Relaxed structures: MoGeSi

Superlattices of MoGeSi and WGeSi were built with (110) interfaces. Each has n planes of Mo and then n of W, and n was varied. Each stands free: its atoms and lattice relaxed, so the two kinds of layer share one in-plane lattice. The two pure crystals are given unstrained, in the same structure.

MoWGe2Si2 (Amm2), 1 + 1 superlattice, relaxed in PBEsol (VASP):
{"group": "Amm2", "cell": {"a": 4.598, "b": 4.597, "c": 8.006}, "sites": [["Ge", "2a", 0, 0, 0.3353], ["Ge", "2b", 0.5, 0, 0.8343], ["Mo", "2b", 0.5, 0, 0.5032], ["Si", "2a", 0, 0, 0.6621], ["Si", "2b", 0.5, 0, 0.1618], ["W", "2a", 0, 0, 0.0033]]}
